Tetragonal RbKMg2F6 from first principles

RbKMg2F6 was built from RbKHg2F6 (P4/mmm; itself made from KHgF3 by substitution) by replacing Hg by Mg.

GPAW relaxed the cell in PBEsol, with GPAW's PBE PAW data sets, plane waves to 600 eV, Gaussian smearing of 0.02 eV. That geometry also served for the hybrid HSE06@PBE (GPAW). A copy was also relaxed with the machine-learned potential SevenNet-l3i5.

Computing times, on virtual CPUs of a shared server
Method | k-points | One run
PBEsol (GPAW) | 6×6×3 | 2 min on 2 CPUs
HSE06@PBE (GPAW) | 3×3×2 | 70 s on 2 CPUs
SevenNet-l3i5 | n/a | under 1 s on 1 CPU
One run is the wall time to compute the 10-atom cell from scratch, at fixed geometry with those k-points, plus any analysis of its bands, orbitals and charges, which differs between methods.

The HSE06@PBE k-mesh misses a band edge, which was reached by a step of 0.09 eV along the PBEsol bands.

The crystal is tetragonal, P4/mmm (No. 123), with a = 4.028 Å, c = 8.055 Å. Its sites are F 1c (1/2, 1/2, 0), 4i (0, 1/2, 0.245), 1d (1/2, 1/2, 1/2); K 1a (0, 0, 0); Rb 1b (0, 0, 1/2); Mg 2h (1/2, 1/2, 0.247). Mg has 6 F at 1.99 to 2.04 Å.

Property | Method and value
Band gap (eV) | PBEsol gives 7.11, HSE06@PBE gives 9.51
Formation energy (eV/atom) | PBEsol gives −3.274, SevenNet-l3i5 gives −3.310
Volume per atom (Å³) | PBEsol gives 13.07, SevenNet-l3i5 gives 13.70
Bulk modulus (GPa) | SevenNet-l3i5 gives 65
Harmonic-mean electron mass (m_e) | PBEsol gives 0.485

In PBEsol the gap is indirect; the valence edge is mainly F p; the conduction edge is mainly F s and Mg s.

At 0 K, SevenNet-l3i5 finds no imaginary vibration in a supercell of 40 atoms.